Relaxed structures: CuAlGe2P4

In CuAlGe2P4, one Al atom in 4 was replaced by Si, Zn or Sn. All runs used one cell of 32 atoms, in which the atoms and the lattice relaxed.

Si substituting for Al in CuAlGe2P4 (I-4), 1 in 4, relaxed in PBE (GPAW):
{"group": "I-4", "cell": {"a": 7.74, "c": 21.39}, "sites": [["Al", "2a", 0, 0, 0], ["Al", "2c", 0, 0.5, 0.25], ["Al", "2d", 0, 0.5, 0.75], ["Cu", "8g", 0.2467, 0.249, 0.3758], ["Ge", "4e", 0, 0, 0.2468], ["Ge", "4f", 0, 0.5, 0.5], ["Ge", "8g", 0.2443, 0.7524, 0.3757], ["P", "8g", 0.0044, 0.7477, 0.065], ["P", "8g", 0.0049, 0.2535, 0.8172], ["P", "8g", 0.0071, 0.2465, 0.3133], ["P", "8g", 0.0083, 0.7589, 0.5621], ["Si", "2b", 0, 0, 0.5]]}

Zn substituting for Al in CuAlGe2P4 (I-4), 1 in 4, relaxed in PBE (GPAW):
{"group": "I-4", "cell": {"a": 7.685, "c": 21.711}, "sites": [["Al", "2a", 0, 0, 0], ["Al", "2c", 0, 0.5, 0.25], ["Al", "2d", 0, 0.5, 0.75], ["Cu", "8g", 0.2488, 0.2488, 0.8748], ["Ge", "4e", 0, 0, 0.2508], ["Ge", "4f", 0, 0.5, 0.5018], ["Ge", "8g", 0.2468, 0.2511, 0.624], ["P", "8g", 0.0055, 0.7476, 0.0642], ["P", "8g", 0.0056, 0.2491, 0.3152], ["P", "8g", 0.0059, 0.2475, 0.8143], ["P", "8g", 0.0091, 0.7506, 0.5644], ["Zn", "2b", 0, 0, 0.5]]}

Sn substituting for Al in CuAlGe2P4 (I-4), 1 in 4, relaxed in PBE (GPAW):
{"group": "I-4", "cell": {"a": 7.783, "c": 21.711}, "sites": [["Al", "2a", 0, 0, 0], ["Al", "2c", 0, 0.5, 0.25], ["Al", "2d", 0, 0.5, 0.75], ["Cu", "8g", 0.2445, 0.75, 0.1263], ["Ge", "4e", 0, 0, 0.2513], ["Ge", "4f", 0, 0.5, 0.0007], ["Ge", "8g", 0.2462, 0.2469, 0.1266], ["P", "8g", 0.0048, 0.2501, 0.315], ["P", "8g", 0.0049, 0.7509, 0.0644], ["P", "8g", 0.0074, 0.2476, 0.8134], ["P", "8g", 0.0075, 0.7343, 0.5697], ["Sn", "2b", 0, 0, 0.5]]}
